Relaxed structures: BaAg2Ge2

Superlattices of BaAg2Ge2 and CaAg2Ge2 were built with (001) interfaces. Each has n planes of Ba and then n of Ca, and n was varied. Each stands free: its atoms and lattice relaxed, so the two kinds of layer share one in-plane lattice. The two pure crystals are given unstrained, in the same structure.

BaCaAg4Ge4 (P4/mmm), 1 + 1 superlattice, relaxed in PBEsol (VASP):
{"group": "P4/mmm", "cell": {"a": 4.445, "c": 10.635}, "sites": [["Ag", "4i", 0, 0.5, 0.2422], ["Ba", "1d", 0.5, 0.5, 0.5], ["Ca", "1a", 0, 0, 0], ["Ge", "2g", 0, 0, 0.3812], ["Ge", "2h", 0.5, 0.5, 0.1133]]}

BaCaAg4Ge4 (P4/nmm), 2 + 2 superlattice, relaxed in PBEsol (VASP):
{"group": "P4/nmm", "origin": 2, "cell": {"a": 4.446, "c": 21.29}, "sites": [["Ag", "2a", 0.25, 0.75, 0], ["Ag", "2b", 0.25, 0.75, 0.5], ["Ag", "4f", 0.25, 0.75, 0.2567], ["Ba", "2c", 0.25, 0.25, 0.8718], ["Ca", "2c", 0.25, 0.25, 0.3784], ["Ge", "2c", 0.25, 0.25, 0.0679], ["Ge", "2c", 0.25, 0.25, 0.187], ["Ge", "2c", 0.25, 0.25, 0.566], ["Ge", "2c", 0.25, 0.25, 0.6793]]}

CaAg2Ge2 (I4/mmm), relaxed in r2SCAN (VASP):
{"group": "I4/mmm", "cell": {"a": 4.317, "c": 10.929}, "sites": [["Ag", "4d", 0, 0.5, 0.25], ["Ca", "2a", 0, 0, 0], ["Ge", "4e", 0, 0, 0.3904]]}

CaAg2Ge2 (I4/mmm), relaxed in PBEsol (VASP):
{"group": "I4/mmm", "cell": {"a": 4.289, "c": 10.782}, "sites": [["Ag", "4d", 0, 0.5, 0.25], ["Ca", "2a", 0, 0, 0], ["Ge", "4e", 0, 0, 0.3887]]}
